Relaxed structures: K4Br3Cl

One point defect at a time was put into K4Br3Cl: Br vacancy; K vacancy; K interstitial. The perfect cell has 32 atoms. Its lattice was held, and the atoms relaxed.

A neutral Br vacancy in K4Br3Cl (Im-3m), 32-atom cell, spin-polarized, relaxed in PBEsol:
{"group": "I4/mmm", "cell": {"a": 11.002, "c": 15.559}, "sites": [["Br", "2b", 0, 0, 0.5], ["Br", "4d", 0, 0.5, 0.25], ["Br", "8f", 0.25, 0.25, 0.25], ["Br", "8h", 0.2477, 0.2477, 0], ["Cl", "4c", 0, 0.5, 0], ["Cl", "4e", 0, 0, 0.248], ["K", "16n", 0, 0.2506, 0.1257], ["K", "16n", 0, 0.2506, 0.3751]]}

A neutral K vacancy in K4Br3Cl (Im-3m), 32-atom cell, relaxed in PBEsol:
{"group": "R-3m", "cell": {"a": 11.002, "c": 26.949}, "sites": [["Br", "18h", 0.0036, 0.5018, 0.1251], ["Br", "18h", 0.0083, 0.5042, 0.3762], ["Cl", "6c", 0, 0, 0.1321], ["Cl", "6c", 0, 0, 0.3743], ["K", "3b", 0, 0, 0.5], ["K", "6c", 0, 0, 0.2502], ["K", "9d", 0, 0.5, 0.5], ["K", "9e", 0, 0.5, 0], ["K", "18h", 0.0229, 0.5114, 0.7465]]}

A neutral K interstitial in K4Br3Cl (Im-3m), 32-atom cell, relaxed in PBEsol:
33
Lattice="7.7796 0 -7.7796 0 7.7796 -7.7796 7.7796 7.7796 0" pbc="T T T"
Br 9.793 9.695 -13.742
Br 13.614 13.767 -13.499
K 8.612 7.421 -12.044
K 11.678 11.574 -11.637
K 5.835 8.267 -11.231
Br 9.674 9.616 -9.862
Br 9.797 5.735 -9.77
Br 9.652 13.514 -9.77
Cl 13.614 9.737 -9.747
Br 5.835 5.718 -9.635
Cl 5.835 10.188 -9.291
K 7.799 3.849 -7.855
K 11.682 7.846 -7.904
K 11.65 11.629 -7.855
K 3.89 7.766 -7.775
K 7.78 7.766 -7.775
K 11.646 3.986 -7.709
K 7.803 11.765 -7.709
Cl 2.123 5.629 -6.053
Cl 9.547 5.629 -6.053
Br 5.835 2.081 -5.995
Br 9.656 9.695 -5.962
Br 5.835 5.895 -5.812
Br 5.835 9.796 -5.754
K 10.837 7.421 -4.265
K 3.891 3.928 -3.931
K 7.779 3.928 -3.931
K 4.106 7.843 -3.857
K 7.564 7.843 -3.857
K 7.771 11.574 -3.858
Br 1.995 1.836 -2.082
Br 5.835 5.946 -1.908
K 7.767 7.846 -0.125
